Relaxed structures: Co3Cu3Sn2

A uniaxial stress strained Co3Cu3Sn2 along [010]. Positive strain is tensile. Indices refer to the conventional cell of the ordered crystal (Pmm2). The atoms and the rest of the lattice relaxed, so that the only stress is the imposed one.

Co3Cu3Sn2 (Pmm2), -0.75% uniaxial strain along [010], spin-polarized, relaxed in PBEsol (VASP):
{"group": "Pmm2", "cell": {"a": 4.252, "b": 5.295, "c": 4.575}, "sites": [["Co", "1c", 0.5, 0, 0.3101], ["Co", "2g", 0, 0.2432, 0.1664], ["Cu", "1b", 0, 0.5, 0.7003], ["Cu", "2h", 0.5, 0.2487, 0.836], ["Sn", "1a", 0, 0, 0.6609], ["Sn", "1d", 0.5, 0.5, 0.3239]]}

Co3Cu3Sn2 (Pmm2), -1.5% uniaxial strain along [010], spin-polarized, relaxed in PBEsol (VASP):
{"group": "Pmm2", "cell": {"a": 4.26, "b": 5.255, "c": 4.592}, "sites": [["Co", "1c", 0.5, 0, 0.3113], ["Co", "2g", 0, 0.244, 0.1651], ["Cu", "1b", 0, 0.5, 0.6997], ["Cu", "2h", 0.5, 0.2485, 0.8372], ["Sn", "1a", 0, 0, 0.6593], ["Sn", "1d", 0.5, 0.5, 0.3252]]}

Co3Cu3Sn2 (Pmm2), -2.25% uniaxial strain along [010], spin-polarized, relaxed in PBEsol (VASP):
{"group": "Pmm2", "cell": {"a": 4.269, "b": 5.215, "c": 4.61}, "sites": [["Co", "1c", 0.5, 0, 0.3126], ["Co", "2g", 0, 0.2447, 0.1636], ["Cu", "1b", 0, 0.5, 0.699], ["Cu", "2h", 0.5, 0.2484, 0.8385], ["Sn", "1a", 0, 0, 0.6575], ["Sn", "1d", 0.5, 0.5, 0.3267]]}

Co3Cu3Sn2 (Pmm2), -2.25% uniaxial strain along [010], other dimensions held, spin-polarized, relaxed in PBEsol (VASP):
{"group": "Pmm2", "cell": {"a": 4.244, "b": 5.215, "c": 4.558}, "sites": [["Co", "1c", 0.5, 0, 0.3122], ["Co", "2g", 0, 0.2446, 0.1652], ["Cu", "1b", 0, 0.5, 0.6984], ["Cu", "2h", 0.5, 0.2485, 0.837], ["Sn", "1a", 0, 0, 0.6594], ["Sn", "1d", 0.5, 0.5, 0.3257]]}
